Sc4Rh2Ga (R-3m)

The starting structure is a calculated one from the Alexandria database (agm005981911).

Our DFT code relaxed the cell in r2SCAN, with our DFT code's soft PAW datasets, plane waves to 500 eV, Gaussian smearing of 0.1 eV. That geometry also served for the hybrid HSE06 (our DFT code). A copy was also relaxed with PBEsol (our DFT code) and the machine-learned potential PET-MAD-S 1.6.

Computing times, on virtual CPUs of a shared AMD EPYC server
Method | k-points | One run
r2SCAN (our DFT code) | 10×10×10 | 71 s on 1 CPU
r2SCAN (VASP) | 10×10×10 | not given
PBEsol (our DFT code) | 10×10×10 | 48 s on 1 CPU
r2SCAN (our DFT code, second run) | 10×10×10 | 2.1 min on 2 CPUs
HSE06 (our DFT code) | 10×10×10 | 43 s on 16 CPUs
HISS (our DFT code) | 10×10×10 | 46 s on 16 CPUs
PET-MAD-S 1.6 | n/a | under 1 s on 1 CPU
PBEsol+DMFT (w2dynamics) | 8×8×8 | not given
One run is the wall time to compute the 7-atom cell from scratch, at fixed geometry with those k-points, plus any analysis of its bands, orbitals and charges, which differs between methods. DMFT's k-points and times are for primitive cells, which can have fewer atoms, and one run covers its bands and all the iterations of its loop.

HSE06 tends to make a metal's bands too wide and its moments too large, so a GGA is often nearer to measurement. The density of states is a broadened average over interpolated bands, and can be 20% or more from the value at the Fermi level itself.

data_Sc4Rh2Ga
_symmetry_space_group_name_H-M 'R-3m'
_symmetry_Int_Tables_number 166
_cell_length_a 4.59
_cell_length_b 4.59
_cell_length_c 22.004
_cell_angle_alpha 90
_cell_angle_beta 90
_cell_angle_gamma 120
loop_
_atom_site_label
_atom_site_fract_x
_atom_site_fract_y
_atom_site_fract_z
Sc1 0 0 0.13
Sc2 0 0 0.3825
Ga1 0 0 0
Rh1 0 0 0.2539

At 0 K, PBEsol finds no imaginary vibration at the zone centre.

Property | r2SCAN | HSE06 | PBEsol | PET-MAD-S 1.6
Formation energy (eV/atom) | −0.782 | n/a | −0.704 | −0.793
Volume per atom (Å³) | 19.12 | n/a | 18.64 | 19.09
Bulk modulus (GPa) | n/a | n/a | 106 | 99
Density of states at E_F (states/eV per atom) | 0.52 | 0.40 | 0.60 | n/a
Shear modulus (GPa) | n/a | n/a | 29 | 40
Debye temperature from elasticity (K) | n/a | n/a | 284 | 332
Highest phonon at Γ (cm⁻¹) | n/a | n/a | 253 | 256

It has no band gap in r2SCAN. It has none in HSE06 or HISS either. Dynamical mean-field theory (PBEsol+DMFT in w2dynamics; U = 4.5 eV and J = 0.67 eV on Rh d) describes the paramagnet at 600 K. Such results depend on U and J. The paramagnet is a Fermi liquid. It has a mass enhancement of 1.0 and no large unscreened d moment.